Relaxed structures: W3MoSe8

One point defect at a time was put into W3MoSe8: Se vacancy (site 1 of 4); Se-on-W antisite (site 2 of 2). The perfect cell has 36 atoms. Its lattice was held, and the atoms relaxed.

A neutral Se vacancy (site 1 of 4) in W3MoSe8 (P-6m2), 36-atom cell, relaxed in rev-vdW-DF2 (VASP):
{"group": "P31m", "cell": {"a": 5.72, "c": 26.152}, "sites": [["Mo", "1a", 0, 0, 0.0001], ["Mo", "2b", "1/3", "2/3", 0.0001], ["Se", "1a", 0, 0, 0.1841], ["Se", "1a", 0, 0, 0.6854], ["Se", "1a", 0, 0, 0.8145], ["Se", "2b", "1/3", "2/3", 0.1877], ["Se", "2b", "1/3", "2/3", 0.3146], ["Se", "2b", "1/3", "2/3", 0.6854], ["Se", "2b", "1/3", "2/3", 0.8145], ["Se", "3c", 0, 0.6665, 0.5639], ["Se", "3c", 0, 0.6665, 0.0642], ["Se", "3c", 0, 0.6667, 0.9359], ["Se", "3c", 0, 0.6673, 0.4349], ["W", "1a", 0, 0, 0.4995], ["W", "2b", "1/3", "2/3", 0.4993], ["W", "3c", 0, 0.6667, 0.75], ["W", "3c", 0, 0.6826, 0.2507]]}

A neutral Se-on-W antisite (site 2 of 2) in W3MoSe8 (P-6m2), 36-atom cell, relaxed in rev-vdW-DF2 (VASP):
{"group": "Amm2", "cell": {"a": 26.152, "b": 9.907, "c": 5.72}, "sites": [["Mo", "2a", 0, 0, 0.995], ["Mo", "4d", 0, 0.1667, 0.495], ["Se", "2b", 0.5, 0, 0.1076], ["Se", "4c", 0.0641, 0, 0.6616], ["Se", "4c", 0.185, 0, 0.9941], ["Se", "4c", 0.3141, 0, 0.9941], ["Se", "4c", 0.4332, 0, 0.6505], ["Se", "8f", 0.0641, 0.1667, 0.1616], ["Se", "8f", 0.185, 0.1667, 0.4941], ["Se", "8f", 0.314, 0.1665, 0.494], ["Se", "8f", 0.4331, 0.1844, 0.1654], ["W", "4c", 0.2496, 0, 0.6608], ["W", "4e", 0.5, 0.1577, 0.4924], ["W", "8f", 0.2495, 0.1666, 0.1607]]}
